Nb3VMo2Si2 (Pmm2)

This crystal was derived from V2MoSi (P42/mmc) by replacing 75% of the V by Nb in an ordered pattern.

The DFT code relaxed the cell in r2SCAN, with the DFT code's soft PAW datasets, plane waves to 500 eV, Gaussian smearing of 0.1 eV. A copy was also relaxed with the machine-learned potential PET-OMat-S.

Computing times, on virtual CPUs of a shared Intel Xeon server
Method | k-points | One run
r2SCAN | 8×8×8 | 2.8 min on 2 CPUs
PET-OMat-S | n/a | under 1 s on 1 CPU
PBEsol+DMFT (w2dynamics) | 8×8×8 | not given
One run is the wall time to compute the 8-atom cell from scratch, at fixed geometry with those k-points, plus any analysis of its bands, orbitals and charges, which differs between methods. DMFT's k-points and times are for primitive cells, which can have fewer atoms, and one run covers its bands and all the iterations of its loop.

The density of states is a broadened average over interpolated bands, and can be 20% or more from the value at the Fermi level itself.

data_Nb3VMo2Si2
_symmetry_space_group_name_H-M 'Pmm2'
_symmetry_Int_Tables_number 25
_cell_length_a 4.97
_cell_length_b 4.992
_cell_length_c 4.915
_cell_angle_alpha 90
_cell_angle_beta 90
_cell_angle_gamma 90
loop_
_atom_site_label
_atom_site_fract_x
_atom_site_fract_y
_atom_site_fract_z
Si1 0 0 0.4969
Si2 0.5 0.5 0.0072
Nb1 0.2508 0 0.0009
Nb2 0 0.5 0.7459
V1 0 0.5 0.2473
Mo1 0.5 0.2513 0.5004

Formation energy (eV/atom): r2SCAN gives −0.431, PET-OMat-S gives −0.359
Volume per atom (Å³): r2SCAN gives 15.24, PET-OMat-S gives 15.52
Bulk modulus (GPa): r2SCAN gives 216, PET-OMat-S gives 190
Density of states within 0.4 eV of E_F (states/eV per atom): r2SCAN gives 0.67
Shear modulus (GPa): r2SCAN gives 117, PET-OMat-S gives 94
Debye temperature from elasticity (K): r2SCAN gives 516, PET-OMat-S gives 463

It has no band gap in r2SCAN, and the states at the Fermi level are mainly Nb d, V d and Mo d. Dynamical mean-field theory (PBEsol+DMFT in w2dynamics; U = 3.2 eV and J = 0.53 eV on Mo d; U = 3 eV and J = 0.48 eV on Nb d; U = 4.9 eV and J = 0.64 eV on V d) describes the paramagnet at 600 K. Such results depend on U and J. The paramagnet is a Fermi liquid. It has a mass enhancement of 1.1 and no large unscreened d moment.

At 0 K, PBEsol in a DFT program finds no imaginary vibration at the zone centre. Its r2SCAN energy of mixing from V2MoSi and Nb2MoSi in the P42/mmc structure is +17 meV/atom.